Tetragonal KLaTiO4 from first principles

The starting structure is that of Sr2TiO4 (I4/mmm), with Sr replaced by equal parts of K and La in one ordered arrangement.

Method
The geometry is from PBEsol (VASP, 520 eV cutoff) under symmetry constraints. Single-point runs followed with G0W0@PBEsol (VASP) and r2SCAN+rVV10 (VASP). Values from the machine-learned potential SevenNet-l3i5 follow a separate relaxation.

Computing times, on virtual CPUs of a shared server
Method | k-points | One run
PBEsol (VASP) | 6×6×6 | 84 s on 1 CPU
r2SCAN+rVV10 (VASP) | 6×6×6 | 5.2 min on 1 CPU
HSEsol (VASP) | 4×4×4 | 6.8 min on 6 CPUs
G0W0@PBEsol (VASP) | 3×3×3 | 6.5 min on 8 CPUs
SevenNet-l3i5 | n/a | under 1 s on 1 CPU
One run is the wall time to compute the 7-atom cell from scratch, at fixed geometry with those k-points, plus any analysis of its bands, orbitals and charges, which differs between methods.

A machine-learned potential finds that this structure, once disturbed, distorts and gains at least 10 meV per atom. The G0W0@PBEsol k-mesh misses a band edge, which was reached by a step of 0.11 eV along the PBEsol bands. In PBEsol, the valence edge lies off the points of symmetry and was only roughly located, which at times puts the hole mass 10% or more off.

Structure
The crystal is tetragonal (I4mm). Its primitive cell in POSCAR format:
KLaTiO4
1.0
-3.8444 0 0
0 3.8444 0
1.9222 -1.9222 -6.3343
O K Ti La
4 1 1 1
Direct
0.1592 0.1592 0.3185
0.843 0.843 0.686
0.9895 0.4895 0.979
0.4895 0.9895 0.979
0.6482 0.6482 0.2965
0.0136 0.0136 0.0273
0.3569 0.3569 0.7138

Ti has 6 O at 1.84 to 2.16 Å.

Properties
Property | Method and value
Band gap (eV) | PBEsol gives 1.93, G0W0@PBEsol gives 3.87, r2SCAN+rVV10 gives 2.41
Formation energy (eV/atom) | PBEsol gives −3.024, SevenNet-l3i5 gives −2.923
Volume per atom (Å³) | PBEsol gives 13.37, SevenNet-l3i5 gives 13.86
Harmonic-mean hole mass (m_e) | PBEsol gives 2.03

In PBEsol the gap is indirect; the valence edge is mainly O p; the conduction edge is mainly Ti d.

Experiment
A sample of this composition has been made, with a cell that fits P4/nmm (Zhu et al., 2011).

Stability
At 0 K, SevenNet-l3i5 finds it unstable, with imaginary vibration at the zone centre (down to 55i cm⁻¹).